Crystal record: W2MoReS8 (Pm)

The starting structure is that of MoS2 (R3m), with 1/2 of the Mo replaced by W and 1/4 of the Mo replaced by Re in one ordered arrangement.

Method
The DFT code relaxed the cell in PBE+D3(BJ), with the DFT code's soft PAW datasets, plane waves to 420 eV, Gaussian smearing of 0.1 eV. A copy was also relaxed with r2SCAN+D3(BJ).

Computing times, on virtual CPUs of a shared Intel Xeon (Granite Rapids) server
Method | k-points | One run
PBE+D3(BJ) | 5×11×4 | 2 min on 2 CPUs
r2SCAN+D3(BJ) | 5×11×4 | 2.4 min on 2 CPUs
One run is the wall time to compute the 12-atom cell from scratch, at fixed geometry with those k-points, plus any analysis of its bands, orbitals and charges, which differs between methods.

The density of states is a broadened average over interpolated bands, and can be 20% or more from the value at the Fermi level itself. The orbitals' densities at the program's own Fermi level add up to more than the PBE+D3(BJ) density of states. Two such values in three are over 10% too low, and some by half. The formation energy's elemental references include the S8 molecule.

Properties
Formation energy (eV/atom): PBE+D3(BJ) gives −0.829, r2SCAN+D3(BJ) gives −0.864
Volume per atom (Å³): PBE+D3(BJ) gives 17.14, r2SCAN+D3(BJ) gives 17.94
Density of states within 0.4 eV of E_F (states/eV per atom): PBE+D3(BJ) gives 0.33, r2SCAN+D3(BJ) gives 0.32

It has no band gap in PBE+D3(BJ), and the states at the Fermi level are mainly Re d and S p.

Structure
Monoclinic, Pm (No. 6), with a = 7.033 Å, b = 3.143 Å, c = 9.416 Å, β = 98.9°
S 1a (0.839, 0, 0.578), 1a (0.491, 0, 0.752), 1a (0.342, 0, 0.080), 1a (0.992, 0, 0.255), 1b (0.594, 1/2, 0.331), 1b (0.242, 1/2, 0.507), 1b (0.090, 1/2, 0.829), 1b (0.741, 1/2, 0.004)
Mo 1b (0.749, 1/2, 0.749)
W 1a (0.999, 0, 0.000), 1b (0.251, 1/2, 0.252)
Re 1a (0.498, 0, 0.499)